Relaxed structures from a DFT study of 2H-MoS2 (P63/mmc) with N on 6.25% of the S sites (2.3×10²¹ cm⁻³); bulk layered crystal, periodic array of neutral dopants, at the undoped r2SCAN+rVV10 lattice

They can include metastable forms, forms that only their symmetry keeps from distorting, and reference structures, such as a clean host or a free molecule. Many lattices were held, and may come from another functional.

A doped cell at another concentration (24 Mo, 1 N and 47 S atoms), relaxed in r2SCAN+rVV10 on the undoped crystal's lattice:
72
Lattice="0 10.9923 0 -9.5196 5.4962 0 0 0 12.4361" pbc="T T T"
S -3.173 3.66 1.564
S 0 3.665 1.564
S -7.929 6.406 1.564
S -4.76 6.408 1.563
S -1.587 6.408 1.564
S -6.346 9.156 1.564
S -3.173 9.156 1.563
S 0 9.156 1.564
S -7.933 11.904 1.564
S -4.759 11.905 1.563
S -1.59 11.902 1.564
S -6.347 14.652 1.563
Mo 0 1.828 3.115
Mo -4.76 4.576 3.122
Mo -1.586 4.576 3.123
Mo -6.347 7.324 3.123
Mo -3.173 7.324 3.122
Mo 0 7.324 3.122
Mo -7.933 10.072 3.123
Mo -4.759 10.072 3.122
Mo -1.586 10.072 3.123
Mo -6.346 12.82 3.122
Mo -3.173 12.82 3.123
Mo -7.933 15.569 3.123
S -1.582 0.915 4.679
S -3.173 3.66 4.68
S 0 3.654 4.679
S -7.938 6.411 4.679
S -4.76 6.409 4.679
S -1.587 6.407 4.679
S -6.347 9.156 4.68
S -3.172 9.156 4.679
S 0 9.157 4.68
S -7.933 11.903 4.679
S -4.759 11.905 4.679
S -6.347 14.652 4.679
S -3.115 1.831 7.768
S -1.554 4.536 7.768
S -7.955 4.629 7.767
S -4.759 4.583 7.753
S -6.397 7.328 7.767
S -3.169 7.33 7.753
S -7.959 10.032 7.768
S -4.753 10.08 7.753
S -1.558 10.125 7.768
S -9.516 12.822 7.753
S -6.343 12.826 7.753
N -9.516 7.33 8.342
Mo -6.348 3.673 9.306
Mo -3.169 3.665 9.312
Mo -4.765 6.414 9.305
Mo -1.579 6.405 9.306
Mo -6.343 9.162 9.312
Mo -3.165 9.169 9.306
Mo -7.933 11.902 9.306
Mo -4.747 11.911 9.306
Mo -9.516 14.658 9.312
Mo -1.499 0.965 9.353
Mo -8.014 6.463 9.352
Mo -9.516 9.064 9.353
S -3.164 1.832 10.869
S -7.931 4.587 10.868
S -4.761 4.584 10.862
S -1.579 4.577 10.869
S -6.349 7.328 10.868
S -3.17 7.329 10.853
S -7.933 10.073 10.869
S -4.751 10.081 10.862
S -1.581 10.083 10.869
S -9.516 12.82 10.862
S -6.342 12.826 10.853
S -9.516 7.329 11.048

A doped cell (Mo8NS15), relaxed in r2SCAN+rVV10 on the undoped crystal's lattice:
{"group": "P3m1", "cell": {"a": 6.346, "c": 12.436}, "sites": [["Mo", "1a", 0, 0, 0.2548], ["Mo", "1b", "1/3", "2/3", 0.7483], ["Mo", "3d", 0.0167, 0.5084, 0.2531], ["Mo", "3d", 0.3333, 0.1667, 0.7476], ["N", "1b", "1/3", "2/3", 0.332], ["S", "1a", 0, 0, 0.6224], ["S", "1a", 0, 0, 0.8731], ["S", "1b", "1/3", "2/3", 0.1161], ["S", "3d", 0.001, 0.5005, 0.6226], ["S", "3d", 0.3345, 0.1673, 0.1304], ["S", "3d", 0.3351, 0.1676, 0.3783], ["S", "3d", 0.5004, 0.0008, 0.8731]]}
